Relaxed structures: SrBiS2F

The amount of As in a sheet of SrBiS2F was varied, by putting it in place of one S atom (4-fold site) in cells of 20 and 10 atoms. In each cell the atoms and the in-plane lattice relaxed.

A sheet of SrBiS2F, relaxed in WC (GPAW):
10
Lattice="0 -3.9946 0 3.9946 0 0 0 0 23.9664" pbc="T T F"
S 0 -1.997 6.561
Bi 1.997 0 6.873
S 1.997 0 9.343
Sr 0 -1.997 10.536
F 1.997 -1.997 11.983
F 0 0 11.983
Sr 1.997 0 13.43
S 0 -1.997 14.624
Bi 0 -1.997 17.093
S 1.997 0 17.405

A sheet of SrBiS2F, relaxed in rSCAN (GPAW):
10
Lattice="0 -4.0319 0 4.0319 0 0 0 0 23.9664" pbc="T T F"
S 0 -2.016 6.585
Bi 2.016 0 6.861
S 2.016 0 9.326
Sr 0 -2.016 10.537
F 2.016 -2.016 11.983
F 0 0 11.983
Sr 2.016 0 13.43
S 0 -2.016 14.641
Bi 0 -2.016 17.106
S 2.016 0 17.381

A sheet of SrBiS2F, relaxed in rev-vdW-DF2 (CP2K):
10
Lattice="0 -4.0591 0 4.0591 0 0 0 0 23.9664" pbc="T T F"
S 0 -2.03 6.565
Bi 2.03 0 6.85
S 2.03 0 9.347
Sr 0 -2.03 10.531
F 2.03 -2.03 11.983
F 0 0 11.983
Sr 2.03 0 13.435
S 0 -2.03 14.619
Bi 0 -2.03 17.116
S 2.03 0 17.401

As substituting for S (4-fold site) in a sheet of SrBiS2F, 12.5% As, relaxed in PBEsol (VASP):
20
Lattice="3.9866 3.9866 0 -3.9866 3.9866 0 0 0 23.9664" pbc="T T F"
S 0 1.993 6.474
S 0 5.98 6.474
Bi -1.993 3.987 6.838
Bi 1.993 3.987 6.837
S -1.993 3.987 9.311
S 1.993 3.987 9.31
Sr 0 1.993 10.514
Sr 0 5.98 10.514
F 1.993 1.994 11.968
F 0.001 3.987 11.968
F 3.986 3.987 11.968
F 1.993 5.979 11.968
Sr -1.993 3.987 13.42
Sr 1.993 3.987 13.419
S 0 1.993 14.622
S 0 5.98 14.622
Bi 0 1.993 17.102
Bi 0 5.98 17.102
S 1.993 3.987 17.437
As -1.993 3.987 17.794

As substituting for S (4-fold site) in a sheet of SrBiS2F, 12.5% As, relaxed in WC (GPAW):
20
Lattice="3.9887 3.9887 0 -3.9887 3.9887 0 0 0 23.9664" pbc="T T F"
S 0 1.994 6.487
S 0 5.983 6.487
Bi -1.994 3.989 6.844
Bi 1.994 3.989 6.843
S -1.994 3.989 9.317
S 1.994 3.989 9.316
Sr 0 1.994 10.519
Sr 0 5.983 10.519
F 1.994 1.995 11.967
F 0.001 3.989 11.967
F 3.988 3.989 11.967
F 1.994 5.982 11.967
Sr -1.994 3.989 13.416
Sr 1.994 3.989 13.416
S 0 1.994 14.615
S 0 5.983 14.615
Bi 0 1.994 17.095
Bi 0 5.983 17.095
S 1.994 3.989 17.422
As -1.994 3.989 17.788

As substituting for S (4-fold site) in a sheet of SrBiS2F, 12.5% As, relaxed in rev-vdW-DF2 (CP2K):
20
Lattice="4.0556 4.0556 0 -4.0556 4.0556 0 0 0 23.9664" pbc="T T F"
S 0 2.028 6.553
S 0 6.083 6.553
Bi -2.028 4.056 6.829
Bi 2.028 4.056 6.828
S -2.028 4.056 9.324
S 2.028 4.056 9.323
Sr 0 2.028 10.493
Sr 0 6.083 10.493
F 2.028 2.029 11.942
F 0.001 4.056 11.942
F 4.054 4.056 11.942
F 2.028 6.082 11.942
Sr -2.028 4.056 13.396
Sr 2.028 4.056 13.407
S 0 2.028 14.606
S 0 6.083 14.606
Bi 0 2.028 17.117
Bi 0 6.083 17.117
S 2.028 4.056 17.389
As -2.028 4.056 17.861

As substituting for S (4-fold site) in a sheet of SrBiS2F, 25% As, relaxed in PBEsol (VASP):
10
Lattice="0 -3.9666 0 3.9666 0 0 0 0 23.9664" pbc="T T F"
S 0 -1.983 6.424
Bi 1.983 0 6.769
S 1.983 0 9.243
Sr 0 -1.983 10.459
F 1.983 -1.983 11.918
F 0 0 11.918
Sr 1.983 0 13.376
S 0 -1.983 14.619
Bi 0 -1.983 17.121
As 1.983 0 17.986

As substituting for S (4-fold site) in a sheet of SrBiS2F, 25% As, relaxed in WC (GPAW):
10
Lattice="0 -3.9685 0 3.9685 0 0 0 0 23.9664" pbc="T T F"
S 0 -1.984 6.435
Bi 1.984 0 6.774
S 1.984 0 9.248
Sr 0 -1.984 10.462
F 1.984 -1.984 11.918
F 0 0 11.918
Sr 1.984 0 13.372
S 0 -1.984 14.612
Bi 0 -1.984 17.115
As 1.984 0 17.978

As substituting for S (4-fold site) in a sheet of SrBiS2F, 25% As, relaxed in rSCAN (GPAW):
10
Lattice="0 -4.002 0 4.002 0 0 0 0 23.9664" pbc="T T F"
S 0 -2.001 6.434
Bi 2.001 0 6.748
S 2.001 0 9.22
Sr 0 -2.001 10.464
F 2.001 -2.001 11.923
F 0 0 11.923
Sr 2.001 0 13.374
S 0 -2.001 14.632
Bi 0 -2.001 17.131
As 2.001 0 17.982

As substituting for S (4-fold site) in a sheet of SrBiS2F, 25% As, relaxed in rev-vdW-DF2 (CP2K):
10
Lattice="0 -4.0286 0 4.0286 0 0 0 0 23.9664" pbc="T T F"
S 0 -2.014 6.385
Bi 2.014 0 6.728
S 2.014 0 9.234
Sr 0 -2.014 10.463
F 2.014 -2.014 11.932
F 0 0 11.932
Sr 2.014 0 13.383
S 0 -2.014 14.606
Bi 0 -2.014 17.137
As 2.014 0 18.033
